Relaxed structures: SnGeSe2

Biaxial strain was applied to SnGeSe2 in the (010) plane. Positive strain is tensile. Indices refer to the conventional cell of the ordered crystal (Pmn21). The atoms and the rest of the lattice relaxed, so that the only stress is the imposed one.

SnGeSe2 (Pmn21), relaxed in LDA (GPAW):
{"group": "Pmn2_1", "cell": {"a": 3.952, "b": 10.909, "c": 4.309}, "sites": [["Ge", "2a", 0, 0.1272, 0.3821], ["Se", "2a", 0, 0.3902, 0.0287], ["Se", "2a", 0, 0.8979, 0.4995], ["Sn", "2a", 0, 0.6415, 0.0897]]}

SnGeSe2 (Pmn21), -0.75% biaxial strain in the (010) plane, relaxed in rev-vdW-DF2 (VASP):
{"group": "Pmn2_1", "cell": {"a": 4.003, "b": 11.318, "c": 4.419}, "sites": [["Ge", "2a", 0, 0.1224, 0.381], ["Se", "2a", 0, 0.3924, 0.0292], ["Se", "2a", 0, 0.8985, 0.4979], ["Sn", "2a", 0, 0.6379, 0.0919]]}

SnGeSe2 (Pmn21), -0.75% biaxial strain in the (010) plane, relaxed in LDA (GPAW):
{"group": "Pmn2_1", "cell": {"a": 3.923, "b": 10.96, "c": 4.275}, "sites": [["Ge", "2a", 0, 0.1264, 0.3857], ["Se", "2a", 0, 0.3908, 0.0311], ["Se", "2a", 0, 0.8977, 0.4973], ["Sn", "2a", 0, 0.6415, 0.0859]]}

SnGeSe2 (Pmn21), -1.5% biaxial strain in the (010) plane, relaxed in rev-vdW-DF2 (VASP):
{"group": "Pmn2_1", "cell": {"a": 3.972, "b": 11.361, "c": 4.386}, "sites": [["Ge", "2a", 0, 0.1219, 0.3833], ["Se", "2a", 0, 0.3932, 0.0318], ["Se", "2a", 0, 0.8983, 0.4957], ["Sn", "2a", 0, 0.6383, 0.0892]]}

SnGeSe2 (Pmn21), -1.5% biaxial strain in the (010) plane, relaxed in LDA (GPAW):
{"group": "Pmn2_1", "cell": {"a": 3.894, "b": 11.014, "c": 4.242}, "sites": [["Ge", "2a", 0, 0.1254, 0.3902], ["Se", "2a", 0, 0.392, 0.0326], ["Se", "2a", 0, 0.8973, 0.4959], ["Sn", "2a", 0, 0.6418, 0.0814]]}

SnGeSe2 (Pmn21), -2.25% biaxial strain in the (010) plane, relaxed in rev-vdW-DF2 (VASP):
{"group": "Pmn2_1", "cell": {"a": 3.942, "b": 11.402, "c": 4.352}, "sites": [["Ge", "2a", 0, 0.1214, 0.3869], ["Se", "2a", 0, 0.3944, 0.0333], ["Se", "2a", 0, 0.898, 0.4943], ["Sn", "2a", 0, 0.6391, 0.0854]]}

SnGeSe2 (Pmn21), -2.25% biaxial strain in the (010) plane, relaxed in LDA (GPAW):
{"group": "Pmn2_1", "cell": {"a": 3.864, "b": 11.09, "c": 4.21}, "sites": [["Ge", "2a", 0, 0.1237, 0.3975], ["Se", "2a", 0, 0.394, 0.0325], ["Se", "2a", 0, 0.8963, 0.4955], ["Sn", "2a", 0, 0.6426, 0.0745]]}

SnGeSe2 (Pmn21), -2.25% biaxial strain in the (010) plane, other dimensions held, relaxed in rev-vdW-DF2 (VASP):
{"group": "Pmn2_1", "cell": {"a": 3.942, "b": 11.28, "c": 4.352}, "sites": [["Ge", "2a", 0, 0.1234, 0.3861], ["Se", "2a", 0, 0.393, 0.0329], ["Se", "2a", 0, 0.898, 0.4952], ["Sn", "2a", 0, 0.64, 0.0859]]}

SnGeSe2 (Pmn21), -2.25% biaxial strain in the (010) plane, other dimensions held, relaxed in LDA (GPAW):
{"group": "Pmn2_1", "cell": {"a": 3.864, "b": 10.913, "c": 4.21}, "sites": [["Ge", "2a", 0, 0.1266, 0.3948], ["Se", "2a", 0, 0.3919, 0.0324], ["Se", "2a", 0, 0.8965, 0.4963], ["Sn", "2a", 0, 0.6435, 0.0765]]}
